Relaxed structures: Sc5Co4Ga

In Sc5Co4Ga, every Co atom was replaced by Fe, Ni, Ru or Ir. Each began in the structure of Sc5Co4Ga, and the atoms and the lattice relaxed within its symmetry.

Sc5Co4Ga (P4/mmm), spin-polarized, relaxed in vdW-DF2 (VASP):
{"group": "P4/mmm", "cell": {"a": 3.197, "c": 16.496}, "sites": [["Co", "2h", 0.5, 0.5, 0.0961], ["Co", "2h", 0.5, 0.5, 0.2906], ["Ga", "1d", 0.5, 0.5, 0.5], ["Sc", "1a", 0, 0, 0], ["Sc", "2g", 0, 0, 0.1919], ["Sc", "2g", 0, 0, 0.3822]]}

Sc5Fe4Ga (P4/mmm), spin-polarized, unstable to distortion according to a learned potential, relaxed in PBEsol (VASP):
{"group": "P4/mmm", "cell": {"a": 3.134, "c": 15.709}, "sites": [["Fe", "2h", 0.5, 0.5, 0.0932], ["Fe", "2h", 0.5, 0.5, 0.2926], ["Ga", "1d", 0.5, 0.5, 0.5], ["Sc", "1a", 0, 0, 0], ["Sc", "2g", 0, 0, 0.1957], ["Sc", "2g", 0, 0, 0.3834]]}

Sc5Fe4Ga (P4/mmm), spin-polarized, unstable to distortion according to a learned potential, relaxed in vdW-DF2 (VASP):
{"group": "P4/mmm", "cell": {"a": 3.236, "c": 16.158}, "sites": [["Fe", "2h", 0.5, 0.5, 0.0925], ["Fe", "2h", 0.5, 0.5, 0.2924], ["Ga", "1d", 0.5, 0.5, 0.5], ["Sc", "1a", 0, 0, 0], ["Sc", "2g", 0, 0, 0.1949], ["Sc", "2g", 0, 0, 0.3824]]}

Sc5Ni4Ga (P4/mmm), relaxed in PBEsol (VASP):
{"group": "P4/mmm", "cell": {"a": 3.148, "c": 15.967}, "sites": [["Ga", "1d", 0.5, 0.5, 0.5], ["Ni", "2h", 0.5, 0.5, 0.0969], ["Ni", "2h", 0.5, 0.5, 0.2929], ["Sc", "1a", 0, 0, 0], ["Sc", "2g", 0, 0, 0.1944], ["Sc", "2g", 0, 0, 0.3876]]}

Sc5Ni4Ga (P4/mmm), relaxed in vdW-DF2 (VASP):
{"group": "P4/mmm", "cell": {"a": 3.247, "c": 16.436}, "sites": [["Ga", "1d", 0.5, 0.5, 0.5], ["Ni", "2h", 0.5, 0.5, 0.0969], ["Ni", "2h", 0.5, 0.5, 0.2927], ["Sc", "1a", 0, 0, 0], ["Sc", "2g", 0, 0, 0.1941], ["Sc", "2g", 0, 0, 0.3871]]}

Sc5Ru4Ga (P4/mmm), relaxed in r2SCAN (VASP):
{"group": "P4/mmm", "cell": {"a": 3.236, "c": 16.122}, "sites": [["Ga", "1d", 0.5, 0.5, 0.5], ["Ru", "2h", 0.5, 0.5, 0.0999], ["Ru", "2h", 0.5, 0.5, 0.2989], ["Sc", "1a", 0, 0, 0], ["Sc", "2g", 0, 0, 0.1951], ["Sc", "2g", 0, 0, 0.3884]]}

Sc5Ru4Ga (P4/mmm), relaxed in PBEsol (VASP):
{"group": "P4/mmm", "cell": {"a": 3.204, "c": 15.978}, "sites": [["Ga", "1d", 0.5, 0.5, 0.5], ["Ru", "2h", 0.5, 0.5, 0.0998], ["Ru", "2h", 0.5, 0.5, 0.2988], ["Sc", "1a", 0, 0, 0], ["Sc", "2g", 0, 0, 0.1951], ["Sc", "2g", 0, 0, 0.3884]]}

Sc5Ru4Ga (P4/mmm), relaxed in vdW-DF2 (VASP):
{"group": "P4/mmm", "cell": {"a": 3.308, "c": 16.524}, "sites": [["Ga", "1d", 0.5, 0.5, 0.5], ["Ru", "2h", 0.5, 0.5, 0.0997], ["Ru", "2h", 0.5, 0.5, 0.2986], ["Sc", "1a", 0, 0, 0], ["Sc", "2g", 0, 0, 0.1946], ["Sc", "2g", 0, 0, 0.3876]]}

Sc5Ir4Ga (P4/mmm), relaxed in vdW-DF2 (VASP):
{"group": "P4/mmm", "cell": {"a": 3.317, "c": 16.663}, "sites": [["Ga", "1d", 0.5, 0.5, 0.5], ["Ir", "2h", 0.5, 0.5, 0.0991], ["Ir", "2h", 0.5, 0.5, 0.2986], ["Sc", "1a", 0, 0, 0], ["Sc", "2g", 0, 0, 0.197], ["Sc", "2g", 0, 0, 0.3936]]}

Sc5Ir4Ga (P4/mmm), held on the lattice of Sc5Co4Ga, relaxed in r2SCAN (VASP):
{"group": "P4/mmm", "cell": {"a": 3.176, "c": 16.156}, "sites": [["Ga", "1d", 0.5, 0.5, 0.5], ["Ir", "2h", 0.5, 0.5, 0.0992], ["Ir", "2h", 0.5, 0.5, 0.299], ["Sc", "1a", 0, 0, 0], ["Sc", "2g", 0, 0, 0.1977], ["Sc", "2g", 0, 0, 0.3955]]}

Sc5Ir4Ga (P4/mmm), held on the lattice of Sc5Co4Ga, relaxed in PBEsol (VASP):
{"group": "P4/mmm", "cell": {"a": 3.108, "c": 15.814}, "sites": [["Ga", "1d", 0.5, 0.5, 0.5], ["Ir", "2h", 0.5, 0.5, 0.0995], ["Ir", "2h", 0.5, 0.5, 0.2995], ["Sc", "1a", 0, 0, 0], ["Sc", "2g", 0, 0, 0.1984], ["Sc", "2g", 0, 0, 0.3968]]}

Sc5Ir4Ga (P4/mmm), held on the lattice of Sc5Co4Ga, relaxed in vdW-DF2 (VASP):
{"group": "P4/mmm", "cell": {"a": 3.198, "c": 16.491}, "sites": [["Ga", "1d", 0.5, 0.5, 0.5], ["Ir", "2h", 0.5, 0.5, 0.0996], ["Ir", "2h", 0.5, 0.5, 0.2998], ["Sc", "1a", 0, 0, 0], ["Sc", "2g", 0, 0, 0.1982], ["Sc", "2g", 0, 0, 0.3962]]}
